Relaxed structures: IrSbAs

The outermost plane of As on both faces of a (001) film of IrSbAs was replaced by P or Bi. The film has 18 atoms in its cell. They relaxed, at the in-plane lattice that an earlier step gave it.

A (001) film of IrSbAs, about 9 Å thick (on the ordered crystal's own axes), relaxed in PBEsol:
18
Lattice="6.3522 0 0 0 6.3176 0 0 0 20.2828" pbc="T T F"
Sb 0.561 0.858 6.657
As 3.639 2.273 6.901
Ir 5.811 3.158 7.104
As 5.051 5.422 7.5
Ir 2.833 0.134 7.572
Sb 1.843 4.002 7.828
Sb 5.642 2.304 9.515
As 2.329 0.868 9.775
Ir 4.588 6.253 9.844
Ir 1.605 3.095 10.439
As 3.865 4.026 10.508
Sb 0.552 5.463 10.768
Sb 4.351 0.844 12.455
Ir 3.36 3.293 12.71
As 1.143 2.263 12.783
Ir 0.382 6.316 13.179
As 2.554 5.432 13.382
Sb 5.632 4.016 13.626

A (001) film of IrSbAs, about 9 Å thick (on the ordered crystal's own axes), relaxed in r2SCAN:
18
Lattice="6.3522 0 0 0 6.3176 0 0 0 20.2828" pbc="T T F"
Sb 0.545 0.847 6.579
As 3.619 2.281 6.858
Ir 5.798 3.156 7.084
Ir 2.812 0.139 7.55
As 5.045 5.434 7.499
Sb 1.836 3.995 7.805
Sb 5.636 2.311 9.496
As 2.324 0.858 9.755
Ir 4.59 6.253 9.85
Ir 1.603 3.094 10.433
As 3.87 4.017 10.528
Sb 0.557 5.469 10.787
Sb 4.358 0.836 12.478
Ir 3.382 3.298 12.733
As 1.148 2.275 12.784
Ir 0.396 6.314 13.199
As 2.575 5.44 13.425
Sb 5.649 4.006 13.704

A (001) film of IrSbAs, about 9 Å thick (on the ordered crystal's own axes), with P for the outermost As, relaxed in PBEsol:
18
Lattice="6.3522 0 0 0 6.3176 0 0 0 19.9665" pbc="T T F"
Sb 0.565 0.86 6.497
P 3.665 2.259 6.881
Ir 5.733 3.117 6.979
As 5.058 5.422 7.347
Ir 2.869 0.202 7.406
Sb 1.857 3.985 7.615
Sb 5.642 2.297 9.399
As 2.33 0.873 9.624
Ir 4.584 6.257 9.699
Ir 1.609 3.098 10.267
As 3.864 4.032 10.342
Sb 0.551 5.456 10.568
Sb 4.336 0.826 12.351
As 1.135 2.263 12.619
Ir 3.324 3.361 12.56
Ir 0.461 6.276 12.987
P 2.529 5.417 13.086
Sb 5.628 4.019 13.47

A (001) film of IrSbAs, about 9 Å thick (on the ordered crystal's own axes), with P for the outermost As, relaxed in r2SCAN:
18
Lattice="6.3522 0 0 0 6.3176 0 0 0 19.9665" pbc="T T F"
Sb 0.545 0.851 6.414
P 3.641 2.267 6.849
Ir 5.716 3.114 6.959
As 5.05 5.435 7.342
Ir 2.845 0.208 7.383
Sb 1.844 3.98 7.589
Sb 5.636 2.302 9.379
As 2.326 0.862 9.605
Ir 4.587 6.254 9.706
Ir 1.606 3.095 10.261
As 3.867 4.02 10.361
Sb 0.557 5.46 10.588
Sb 4.349 0.821 12.378
As 1.144 2.276 12.624
Ir 3.349 3.366 12.583
Ir 0.478 6.273 13.008
P 2.552 5.425 13.118
Sb 5.648 4.01 13.552

A (001) film of IrSbAs, about 9 Å thick (on the ordered crystal's own axes), with Bi for the outermost As, relaxed in PBEsol:
18
Lattice="6.3522 0 0 0 6.3176 0 0 0 19.9665" pbc="T T F"
Bi 3.543 2.286 5.961
Sb 0.542 0.828 6.553
Ir 5.877 3.19 6.921
Ir 2.812 0.084 7.435
As 5.052 5.408 7.384
Sb 1.889 3.96 7.691
Sb 5.612 2.344 9.305
As 2.336 0.898 9.588
Ir 4.595 6.274 9.694
Ir 1.598 3.116 10.273
As 3.857 4.056 10.379
Sb 0.581 5.503 10.661
Sb 4.304 0.801 12.276
Ir 3.382 3.242 12.531
As 1.141 2.249 12.582
Ir 0.317 0.031 13.045
Sb 5.652 3.987 13.413
Bi 2.65 5.445 14.006

A (001) film of IrSbAs, about 9 Å thick (on the ordered crystal's own axes), with Bi for the outermost As, relaxed in r2SCAN:
18
Lattice="6.3522 0 0 0 6.3176 0 0 0 19.9665" pbc="T T F"
Bi 3.521 2.308 5.895
Sb 0.524 0.815 6.474
Ir 5.855 3.187 6.913
Ir 2.788 0.09 7.409
As 5.048 5.422 7.386
Sb 1.88 3.952 7.664
Sb 5.606 2.343 9.293
As 2.33 0.882 9.569
Ir 4.593 6.272 9.71
Ir 1.601 3.113 10.257
As 3.864 4.041 10.397
Sb 0.587 5.502 10.673
Sb 4.314 0.794 12.303
As 1.145 2.263 12.581
Ir 3.405 3.249 12.558
Ir 0.338 0.028 13.053
Sb 5.669 3.973 13.492
Bi 2.672 5.467 14.071
